Relaxed structures: Cd5Zn2STe6

One point defect at a time was put into Cd5Zn2STe6: Cd vacancy (site 4 of 5); S-on-Te antisite (site 1 of 6); S interstitial. The perfect cell has 28 atoms. Its lattice was held, and the atoms relaxed.

A neutral Cd vacancy (site 4 of 5) in Cd5Zn2STe6 (P1), 28-atom cell, relaxed in r2SCAN:
27
Lattice="-7.3945 2.2379 -0.0212 -0.0005 8.9501 0 1.3064 -4.4752 -13.3844" pbc="T T T"
Te -1.375 0.012 -13.189
Te -1.381 4.457 -13.21
Cd -1.998 -2.248 -11.587
Cd -1.962 2.242 -11.547
Te -4.775 6.713 -10.985
Te -4.746 2.254 -10.947
Zn -5.318 0.009 -9.566
Zn -5.291 4.485 -9.529
Te -0.559 -2.25 -9.146
Te -0.548 2.262 -9.093
Cd -1.432 -0.008 -7.621
Cd -1.338 4.495 -7.487
Te -4.197 -0.18 -7.203
Te -4.144 4.68 -7.159
Cd -4.724 2.242 -5.83
Te -0.093 -0.011 -5.107
Te 0.216 4.486 -5.118
Cd -0.679 2.314 -3.563
Cd -0.761 6.627 -3.557
Te -3.628 6.686 -3.351
Te -3.532 2.239 -3.212
Zn -4.317 4.521 -1.978
Zn -4.31 8.88 -2.005
S -6.603 4.477 -1.415
S -6.606 8.94 -1.448
Cd -7.232 2.223 -0.23
Cd -7.222 6.72 -0.192

A neutral Cd vacancy (site 4 of 5) in Cd5Zn2STe6 (P1), 28-atom cell, relaxed in PBEsol:
27
Lattice="-7.3248 2.2154 -0.0171 0.0017 8.8672 0.0002 1.3001 -4.4336 -13.2519" pbc="T T T"
Te -1.359 0.013 -13.058
Te -1.365 4.413 -13.086
Cd -1.984 -2.23 -11.473
Cd -1.947 2.223 -11.429
Te -4.734 6.648 -10.867
Te -4.702 2.237 -10.813
Zn -5.265 0.005 -9.448
Zn -5.245 4.45 -9.397
Te -0.563 -2.232 -9.049
Te -0.559 2.243 -8.987
Cd -1.434 -0.012 -7.534
Cd -1.34 4.458 -7.394
Te -4.175 -0.227 -7.085
Te -4.118 4.69 -7.03
Cd -4.656 2.222 -5.785
Te -0.073 -0.017 -5.062
Te 0.289 4.444 -5.099
Cd -0.648 2.306 -3.545
Cd -0.744 6.546 -3.537
Te -3.591 6.618 -3.387
Te -3.474 2.218 -3.188
Zn -4.263 4.49 -1.973
Zn -4.257 8.782 -2.007
S -6.537 4.438 -1.402
S -6.541 8.85 -1.441
Cd -7.169 2.199 -0.231
Cd -7.155 6.658 -0.178

A neutral S-on-Te antisite (site 1 of 6) in Cd5Zn2STe6 (P1), 28-atom cell, relaxed in r2SCAN:
28
Lattice="-7.3945 2.2379 -0.0212 -0.0005 8.9501 0 1.3064 -4.4752 -13.3844" pbc="T T T"
Te -1.395 -0.042 -13.103
Te -1.393 4.512 -13.063
Cd -2.026 2.217 -11.543
Cd -1.909 -2.221 -11.349
Te -4.821 2.201 -10.976
Te -4.757 6.75 -10.958
Zn -5.364 4.481 -9.675
Zn -5.595 -0.008 -9.607
S -0.526 -2.236 -9.147
Te -0.55 2.239 -9.134
Cd -1.288 -0.153 -7.782
Cd -1.244 4.633 -7.761
Te -4.106 -0.03 -7.378
Te -4.044 4.51 -7.354
Cd -4.669 2.236 -5.774
Cd -4.71 6.719 -5.7
Te -0.069 -0.029 -5.2
Te -0.091 4.501 -5.154
Cd -0.682 2.219 -3.582
Cd -0.663 6.729 -3.511
Te -3.523 2.231 -3.179
Te -3.513 6.719 -3.123
Zn -4.307 4.457 -1.881
Zn -4.294 8.969 -1.856
S -6.621 4.467 -1.445
S -6.604 8.959 -1.393
Cd -7.255 2.246 -0.174
Cd -7.268 6.706 -0.206

A neutral S-on-Te antisite (site 1 of 6) in Cd5Zn2STe6 (P1), 28-atom cell, relaxed in PBEsol:
28
Lattice="-7.3248 2.2154 -0.0171 0.0017 8.8672 0.0002 1.3001 -4.4336 -13.2519" pbc="T T T"
Te -1.376 -0.045 -12.971
Te -1.374 4.471 -12.929
Cd -1.999 2.194 -11.426
Cd -1.886 -2.2 -11.232
Te -4.767 2.176 -10.867
Te -4.703 6.688 -10.849
Zn -5.305 4.438 -9.58
Zn -5.539 -0.01 -9.509
S -0.524 -2.216 -9.052
Te -0.541 2.218 -9.04
Cd -1.273 -0.152 -7.703
Cd -1.23 4.59 -7.683
Te -4.061 -0.032 -7.3
Te -4.002 4.468 -7.274
Cd -4.618 2.213 -5.714
Cd -4.659 6.656 -5.637
Te -0.059 -0.03 -5.15
Te -0.082 4.461 -5.105
Cd -0.669 2.198 -3.551
Cd -0.65 6.667 -3.477
Te -3.481 2.209 -3.147
Te -3.469 6.656 -3.088
Zn -4.268 4.414 -1.864
Zn -4.253 8.885 -1.837
S -6.566 4.424 -1.426
S -6.547 8.874 -1.372
Cd -7.194 2.224 -0.169
Cd -7.204 6.642 -0.202

A neutral S interstitial in Cd5Zn2STe6 (P1), 28-atom cell, relaxed in r2SCAN:
29
Lattice="-7.3945 2.2379 -0.0212 -0.0005 8.9501 0 1.3064 -4.4752 -13.3844" pbc="T T T"
Te -1.438 0.026 -13.273
Te -1.383 4.465 -13.003
Cd -1.978 -2.151 -11.556
Cd -1.993 2.171 -11.515
Te -4.775 2.14 -11.101
Te -4.743 6.658 -11.019
Zn -5.347 4.365 -9.786
Zn -5.299 -0.047 -9.684
Te -0.482 -2.222 -9.182
Te -0.509 2.188 -9.148
Cd -1.267 4.494 -7.702
Cd -1.278 -0.046 -7.6
Te -4.044 4.303 -7.521
Te -4.07 -0.179 -7.367
Cd -4.957 6.429 -5.93
Cd -4.475 2.112 -5.781
Te 0.177 0.153 -5.207
Te -0.185 4.566 -5.075
S -3.753 5.177 -3.877
Cd -0.649 2.257 -3.529
Cd -0.408 6.937 -3.547
Te -3.212 7.533 -3.539
Te -3.451 1.981 -3.135
Zn -4.415 4.21 -1.936
Zn -4.343 8.898 -1.635
S -6.661 4.365 -1.392
S -6.617 8.892 -1.328
Cd -7.305 2.177 -0.157
Cd -7.324 6.604 -0.25

A neutral S interstitial in Cd5Zn2STe6 (P1), 28-atom cell, relaxed in PBEsol:
29
Lattice="-7.3248 2.2154 -0.0171 0.0017 8.8672 0.0002 1.3001 -4.4336 -13.2519" pbc="T T T"
Te -1.427 0.013 -13.13
Te -1.362 4.427 -12.877
Cd -1.962 -2.141 -11.427
Cd -1.965 2.152 -11.403
Te -4.72 2.117 -10.99
Te -4.698 6.591 -10.908
Zn -5.294 4.319 -9.685
Zn -5.234 -0.049 -9.581
Te -0.468 -2.196 -9.086
Te -0.507 2.167 -9.05
Cd -1.244 4.457 -7.624
Cd -1.276 -0.046 -7.518
Te -3.998 4.267 -7.437
Te -4.035 -0.22 -7.274
Cd -4.418 2.077 -5.752
Cd -4.92 6.334 -5.81
Te 0.195 0.164 -5.168
Te -0.199 4.533 -5.012
S -3.629 5.1 -3.848
Cd -0.643 2.232 -3.499
Cd -0.397 6.899 -3.514
Te -3.174 7.511 -3.536
Te -3.415 1.962 -3.127
Zn -4.375 4.194 -1.923
Zn -4.315 8.808 -1.615
S -6.603 4.331 -1.379
S -6.573 8.81 -1.306
Cd -7.237 2.163 -0.158
Cd -7.269 6.541 -0.239
